Relaxed structures: BiVO4

In BiVO4, one V atom in 4 was replaced by In, Sb or Te. All runs used one cell of 24 atoms, in which the atoms and the lattice relaxed.

In substituting for V in BiVO4 (I41/a), 1 in 4, relaxed in HSE06:
24
Lattice="-0.1707 -5.8802 -3.6631 0.1707 -5.8802 3.6631 -7.2572 0 -0.3103" pbc="T T T"
O -2.951 -5.439 -3.365
In -4.664 -7.065 -2.941
O -6.376 -5.439 -2.518
O -4.872 -3.423 -1.531
O -1.354 -9.337 -1.23
V -6.326 -4.367 -1.221
V -2.831 -10.248 -0.999
O -4.025 -6.577 -0.952
Bi -2.775 -4.234 -0.854
O -4.285 -9.304 -0.688
O -0.546 -3.456 -0.679
O -1.13 -6.462 -0.446
O -5.995 -5.158 0.19
O -6.551 -8.251 0.283
O -2.891 -2.498 0.392
Bi -4.493 -7.604 0.722
V -0.864 -7.396 0.877
Bi -0.864 -1.687 0.877
O -6.095 -2.498 1.052
O -2.436 -8.251 1.16
O -2.991 -5.158 1.253
O -0.599 -6.462 2.2
Bi -6.211 -4.234 2.298
O -4.962 -6.577 2.396

In substituting for V in BiVO4 (I41/a), 1 in 4, relaxed in PBEsol:
24
Lattice="-0.1193 -5.7226 -3.6639 0.1193 -5.7226 3.6639 -7.2773 0 -0.2082" pbc="T T T"
O -2.852 -5.297 -3.304
In -4.638 -6.95 -2.878
O -6.423 -5.297 -2.452
O -4.857 -3.318 -1.429
O -1.362 -9.072 -1.184
V -6.318 -4.256 -1.105
V -2.838 -9.979 -0.988
O -3.978 -6.31 -0.973
Bi -2.753 -4.214 -0.863
O -4.3 -9.041 -0.663
O -0.517 -3.349 -0.701
O -1.15 -6.225 -0.463
O -5.985 -5.132 0.308
O -6.601 -8.023 0.371
O -2.88 -2.475 0.461
Bi -4.518 -7.274 0.786
V -0.88 -7.18 0.89
Bi -0.88 -1.568 0.89
O -6.157 -2.475 1.111
O -2.436 -8.023 1.201
O -3.052 -5.132 1.264
O -0.61 -6.225 2.243
Bi -6.284 -4.214 2.434
O -5.059 -6.31 2.545

In substituting for V in BiVO4 (I41/a), 1 in 4, relaxed in r2SCAN:
24
Lattice="-0.1617 -5.7959 -3.6834 0.1617 -5.7959 3.6834 -7.263 0 -0.294" pbc="T T T"
O -2.95 -5.379 -3.372
In -4.661 -6.984 -2.946
O -6.372 -5.379 -2.52
O -4.862 -3.37 -1.512
O -1.375 -9.196 -1.231
V -6.311 -4.321 -1.189
V -2.849 -10.117 -1.02
O -3.982 -6.449 -0.987
Bi -2.758 -4.232 -0.867
O -4.298 -9.166 -0.698
O -0.522 -3.4 -0.684
O -1.125 -6.307 -0.466
O -5.968 -5.149 0.236
O -6.573 -8.115 0.305
O -2.885 -2.487 0.408
Bi -4.499 -7.428 0.737
V -0.867 -7.252 0.884
Bi -0.867 -1.632 0.884
O -6.112 -2.487 1.066
O -2.425 -8.115 1.169
O -3.03 -5.149 1.239
O -0.61 -6.307 2.234
Bi -6.24 -4.232 2.341
O -5.016 -6.449 2.462

In substituting for V in BiVO4 (I41/a), 1 in 4, relaxed in r2SCAN+D3(BJ)-ATM:
24
Lattice="-0.1565 -5.7591 -3.6757 0.1565 -5.7591 3.6757 -7.2484 0 -0.2838" pbc="T T T"
O -2.935 -5.347 -3.361
In -4.648 -6.95 -2.934
O -6.361 -5.347 -2.508
O -4.847 -3.346 -1.5
O -1.375 -9.132 -1.223
V -6.294 -4.295 -1.172
V -2.845 -10.054 -1.021
O -3.966 -6.401 -0.989
Bi -2.747 -4.216 -0.873
O -4.292 -9.106 -0.693
O -0.516 -3.373 -0.686
O -1.12 -6.255 -0.468
O -5.95 -5.133 0.25
O -6.561 -8.061 0.314
O -2.877 -2.48 0.416
Bi -4.491 -7.362 0.742
V -0.867 -7.201 0.883
Bi -0.867 -1.611 0.883
O -6.106 -2.48 1.067
O -2.421 -8.061 1.169
O -3.033 -5.133 1.233
O -0.614 -6.255 2.235
Bi -6.235 -4.216 2.356
O -5.016 -6.401 2.473

Sb substituting for V in BiVO4 (I41/a), 1 in 4, relaxed in HSE06:
24
Lattice="0.1474 -5.8003 -3.6061 -0.1474 -5.8003 3.6061 -7.5674 0 0.3288" pbc="T T T"
O -2.39 -5.146 -3.089
O -6.848 -5.146 -1.909
O -6.311 -8.12 -1.834
O -1.284 -9.327 -1.322
O -4.213 -6.332 -1.072
Bi -2.734 -4.57 -0.869
O -4.092 -9.075 -0.843
O -1.323 -6.26 -0.523
V -6.644 -4.305 -0.469
O -5.294 -3.275 -0.549
O -0.535 -3.527 -0.399
O -3.074 -2.319 0.441
V -0.983 -7.196 0.943
O -6.244 -5.357 0.88
Bi -0.983 -1.579 0.943
O -7.208 -8.114 0.96
Bi -4.766 -7.025 1.107
Sb -4.766 -1.797 1.107
O -2.325 -8.114 1.254
O -3.289 -5.357 1.334
O -0.642 -6.26 2.408
V -2.889 -4.305 2.683
Bi -6.799 -4.57 3.083
O -5.32 -6.332 3.286

Sb substituting for V in BiVO4 (I41/a), 1 in 4, relaxed in PBEsol:
24
Lattice="0.0952 -5.7256 -3.6068 -0.0952 -5.7256 3.6068 -7.4885 0 0.2227" pbc="T T T"
O -2.41 -5.141 -3.116
O -6.808 -5.141 -2.016
O -1.279 -9.169 -1.301
O -4.211 -6.232 -1.115
Bi -2.732 -4.376 -0.874
O -4.16 -8.968 -0.812
Bi -6.581 -10.102 -0.651
O -5.153 -3.243 -0.713
V -6.565 -4.253 -0.589
O -1.292 -6.206 -0.504
O -0.545 -3.444 -0.446
O -2.997 -2.351 0.439
O -7.049 -8.074 0.841
O -6.186 -5.263 0.789
V -0.96 -7.152 0.93
Bi -0.96 -1.438 0.93
Bi -4.704 -7.017 1.041
Sb -4.704 -1.734 1.041
O -2.359 -8.074 1.24
O -3.222 -5.263 1.293
O -6.411 -2.351 1.643
O -0.628 -6.206 2.364
V -2.843 -4.253 2.671
O -5.197 -6.232 3.197

Sb substituting for V in BiVO4 (I41/a), 1 in 4, relaxed in r2SCAN:
24
Lattice="0.1325 -5.7588 -3.6097 -0.1325 -5.7588 3.6097 -7.5494 0 0.2986" pbc="T T T"
O -2.388 -5.143 -3.092
O -6.327 -8.086 -1.874
O -6.85 -5.143 -1.949
O -1.27 -9.242 -1.308
O -4.224 -6.281 -1.086
Bi -2.742 -4.46 -0.864
O -4.129 -9.016 -0.84
O -5.241 -3.257 -0.591
O -1.307 -6.22 -0.511
V -6.633 -4.278 -0.508
O -0.551 -3.483 -0.422
O -3.043 -2.327 0.442
O -7.15 -8.097 0.935
V -0.977 -7.17 0.94
O -6.241 -5.314 0.858
Bi -0.977 -1.489 0.94
Bi -4.752 -7.015 1.089
Sb -4.752 -1.78 1.089
O -2.353 -8.097 1.243
O -3.262 -5.314 1.32
O -0.646 -6.22 2.391
V -2.87 -4.278 2.686
Bi -6.761 -4.46 3.042
O -5.279 -6.281 3.264

Sb substituting for V in BiVO4 (I41/a), 1 in 4, relaxed in r2SCAN+D3(BJ)-ATM:
24
Lattice="0.1241 -5.7332 -3.6024 -0.1241 -5.7332 3.6024 -7.5227 0 0.2815" pbc="T T T"
O -2.389 -5.129 -3.091
O -6.828 -5.129 -1.961
O -6.314 -8.059 -1.892
O -1.267 -9.194 -1.302
O -4.215 -6.251 -1.091
Bi -2.738 -4.421 -0.865
O -4.132 -8.976 -0.835
O -5.209 -3.243 -0.614
O -1.3 -6.196 -0.508
V -6.608 -4.258 -0.526
O -0.552 -3.461 -0.429
O -3.027 -2.326 0.443
O -6.22 -5.288 0.84
O -7.112 -8.071 0.917
V -0.971 -7.145 0.936
Bi -0.971 -1.469 0.936
Bi -4.733 -6.996 1.077
Sb -4.733 -1.765 1.077
O -2.353 -8.071 1.236
O -3.246 -5.288 1.313
O -0.643 -6.196 2.379
V -2.858 -4.258 2.679
Bi -6.727 -4.421 3.018
O -5.25 -6.251 3.244

Te substituting for V in BiVO4 (I41/a), 1 in 4, spin-polarized, relaxed in HSE06:
24
Lattice="0.1179 -5.815 -3.6141 -0.1179 -5.815 3.6141 -7.6333 0 0.2668" pbc="T T T"
O -2.317 -5.217 -3.019
Bi -0.866 -7.245 -2.677
O -7.048 -5.217 -2.068
O -6.442 -8.083 -1.846
O -1.322 -9.382 -1.315
O -4.276 -6.363 -1.159
Bi -2.619 -4.408 -0.879
O -5.414 -3.389 -0.852
Bi -6.863 -10.223 -0.595
O -4.068 -9.204 -0.621
V -6.711 -4.383 -0.614
O -1.348 -6.296 -0.502
O -0.527 -3.567 -0.425
O -3.04 -2.268 0.372
O -7.288 -8.178 0.842
O -6.271 -5.371 0.773
V -0.984 -7.241 0.937
Bi -4.8 -6.985 1.07
Te -4.8 -1.765 1.07
O -2.312 -8.178 1.298
O -3.329 -5.371 1.368
O -0.619 -6.296 2.375
V -2.89 -4.383 2.754
O -5.324 -6.363 3.3

Te substituting for V in BiVO4 (I41/a), 1 in 4, spin-polarized, relaxed in PBEsol (doubtful):
24
Lattice="0.1031 -5.7477 -3.6057 -0.1031 -5.7477 3.6057 -7.5758 0 0.237" pbc="T T T"
O -2.36 -5.177 -3.043
Bi -0.87 -7.161 -2.675
O -6.955 -5.177 -2.07
O -6.434 -8.009 -1.859
O -1.329 -9.224 -1.301
O -4.256 -6.26 -1.154
Bi -2.679 -4.346 -0.866
O -5.266 -3.314 -0.834
O -4.152 -9.062 -0.673
Bi -6.74 -10.094 -0.641
V -6.64 -4.314 -0.626
O -1.313 -6.232 -0.496
O -0.513 -3.476 -0.443
O -2.984 -2.261 0.353
O -7.162 -8.116 0.835
O -6.23 -5.294 0.774
V -0.973 -7.188 0.931
Bi -4.761 -7.008 1.05
Te -4.761 -1.763 1.05
O -2.359 -8.116 1.264
O -3.291 -5.294 1.325
O -0.632 -6.232 2.358
V -2.881 -4.314 2.725
O -5.265 -6.26 3.253

Te substituting for V in BiVO4 (I41/a), 1 in 4, spin-polarized, relaxed in r2SCAN:
24
Lattice="0.1033 -5.7941 -3.6204 -0.1033 -5.7941 3.6204 -7.5897 0 0.238" pbc="T T T"
O -2.34 -5.211 -3.042
Bi -0.871 -7.201 -2.686
O -6.992 -5.211 -2.091
O -6.429 -8.067 -1.86
O -1.328 -9.315 -1.313
O -4.256 -6.337 -1.174
Bi -2.651 -4.365 -0.88
O -5.306 -3.373 -0.877
Bi -6.784 -10.159 -0.633
O -4.129 -9.168 -0.635
V -6.657 -4.36 -0.639
O -1.324 -6.276 -0.498
O -0.518 -3.521 -0.438
O -3.006 -2.272 0.347
O -7.198 -8.17 0.831
O -6.236 -5.344 0.761
V -0.975 -7.229 0.935
Bi -4.769 -7.024 1.054
Te -4.769 -1.764 1.054
O -2.341 -8.17 1.277
O -3.303 -5.344 1.347
O -0.625 -6.276 2.367
V -2.882 -4.36 2.747
O -5.283 -6.337 3.282

Te substituting for V in BiVO4 (I41/a), 1 in 4, spin-polarized, relaxed in r2SCAN+D3(BJ)-ATM:
24
Lattice="0.099 -5.7709 -3.6126 -0.099 -5.7709 3.6126 -7.5583 0 0.2293" pbc="T T T"
O -2.342 -5.195 -3.04
Bi -0.871 -7.17 -2.681
O -6.957 -5.195 -2.092
O -6.408 -8.036 -1.859
O -1.328 -9.267 -1.307
O -4.238 -6.31 -1.174
Bi -2.656 -4.347 -0.877
O -5.262 -3.359 -0.884
Bi -6.742 -10.118 -0.643
O -4.136 -9.13 -0.635
V -6.625 -4.339 -0.645
O -1.314 -6.249 -0.495
O -0.512 -3.496 -0.442
O -2.99 -2.265 0.339
O -7.154 -8.141 0.827
O -6.209 -5.318 0.755
V -0.97 -7.204 0.932
Bi -4.749 -7.016 1.046
Te -4.749 -1.758 1.046
O -2.343 -8.141 1.265
O -3.288 -5.318 1.338
O -0.625 -6.249 2.359
V -2.872 -4.339 2.738
O -5.259 -6.31 3.267
